Relaxed structures: Ni

Shear strain was applied to pure Ni between [1-100] and [11-20]. The strain is the decrease of the right angle between them, in hundredths of a radian. Only the atoms relaxed in the strained cells.

Ni (P63/mmc), spin-polarized, relaxed in HSE12 (our DFT code):
{"group": "P6_3/mmc", "cell": {"a": 2.593, "c": 4.154}, "sites": [["Ni", "2c", "1/3", "2/3", 0.25]]}

Ni (P63/mmc), +1.5% shear strain between [1-100] and [11-20], spin-polarized, relaxed in r2SCAN (our DFT code):
{"group": "P2_1/m", "cell": {"a": 2.427, "b": 4.077, "c": 2.443, "beta": 119.35}, "sites": [["Ni", "2e", 0.3334, 0.75, 0.6702]]}

Ni (P63/mmc), +1.5% shear strain between [1-100] and [11-20], spin-polarized, relaxed in PBEsol (our DFT code):
{"group": "P2_1/m", "cell": {"a": 2.432, "b": 4.016, "c": 2.448, "beta": 119.35}, "sites": [["Ni", "2e", 0.3333, 0.75, 0.6697]]}

Ni (P63/mmc), +3% shear strain between [1-100] and [11-20], spin-polarized, relaxed in r2SCAN (our DFT code):
{"group": "P2_1/m", "cell": {"a": 2.411, "b": 4.077, "c": 2.443, "beta": 118.71}, "sites": [["Ni", "2e", 0.3332, 0.75, 0.6735]]}

Ni (P63/mmc), +3% shear strain between [1-100] and [11-20], spin-polarized, relaxed in PBEsol (our DFT code):
{"group": "P2_1/m", "cell": {"a": 2.416, "b": 4.016, "c": 2.448, "beta": 118.71}, "sites": [["Ni", "2e", 0.3331, 0.75, 0.6728]]}

Ni (P63/mmc), +3% shear strain between [1-100] and [11-20], spin-polarized, relaxed in HSE12 (our DFT code):
{"group": "P2_1/m", "cell": {"a": 2.56, "b": 4.154, "c": 2.594, "beta": 118.71}, "sites": [["Ni", "2e", 0.3321, 0.75, 0.675]]}

Ni (P63/mmc), +4.5% shear strain between [1-100] and [11-20], spin-polarized, relaxed in r2SCAN (our DFT code):
{"group": "P2_1/m", "cell": {"a": 2.396, "b": 4.077, "c": 2.444, "beta": 118.05}, "sites": [["Ni", "2e", 0.3327, 0.75, 0.6764]]}

Ni (P63/mmc), +4.5% shear strain between [1-100] and [11-20], spin-polarized, relaxed in PBEsol (our DFT code):
{"group": "P2_1/m", "cell": {"a": 2.4, "b": 4.016, "c": 2.448, "beta": 118.05}, "sites": [["Ni", "2e", 0.3329, 0.75, 0.6759]]}

Ni (P63/mmc), +4.5% shear strain between [1-100] and [11-20], spin-polarized, relaxed in HSE12 (our DFT code):
{"group": "P2_1/m", "cell": {"a": 2.543, "b": 4.154, "c": 2.594, "beta": 118.05}, "sites": [["Ni", "2e", 0.3308, 0.75, 0.6792]]}

Ni (P63/mmc), +4.5% shear strain between [1-100] and [11-20], spin-polarized, relaxed in LDA (CP2K):
{"group": "P2_1/m", "cell": {"a": 2.376, "b": 3.975, "c": 2.423, "beta": 118.05}, "sites": [["Ni", "2e", 0.3331, 0.75, 0.6757]]}
